Crystal record: CuPd2In2 (P-3m1)

CuPd2In2 was modelled from CoAu2In2 (P-3m1; itself made from Au3In2 by substitution) by replacing Co by Cu, then replacing Au by Pd.

We optimised the atoms and lattice with plane-wave r2SCAN in VASP, keeping the symmetry. For comparison we relaxed it with PBEsol (GPAW) and the machine-learned potential MACE-MPA-0.

Computing times, on virtual CPUs of a shared Intel Xeon server
Method | k-points | One run
r2SCAN (VASP) | 10×10×7 | not given
r2SCAN (GPAW) | 10×10×7 | 3 min on 6 CPUs
PBEsol (GPAW) | 10×10×7 | 2.4 min on 2 CPUs
v2-sregTM (VASP) | 10×10×7 | not given
MACE-MPA-0 | n/a | under 1 s on 1 CPU
One run is the wall time to compute the 5-atom cell from scratch, at fixed geometry with those k-points, plus any analysis of its bands, orbitals and charges, which differs between methods.

The density of states is a broadened average over interpolated bands, and can be 20% or more from the value at the Fermi level itself.

The crystal is trigonal (P-3m1). Its primitive cell in POSCAR format:
CuPd2In2
1.0
4.3681 0 0
-2.184 3.7829 0
0 0 5.5087
Cu In Pd
1 2 2
Direct
0 0 0
0.6667 0.3333 0.3409
0.3333 0.6667 0.6591
0.6667 0.3333 0.8463
0.3333 0.6667 0.1537

At 0 K, MACE-MPA-0 finds no imaginary vibration in a supercell of 40 atoms.

Property | r2SCAN | PBEsol | MACE-MPA-0
Formation energy (eV/atom) | −0.367 | −0.329 | −0.330
Volume per atom (Å³) | 18.20 | 17.78 | 18.87
Bulk modulus (GPa) | n/a | n/a | 85
Density of states at E_F (states/eV per atom) | 0.40 | 0.42 | n/a

It has no band gap in r2SCAN.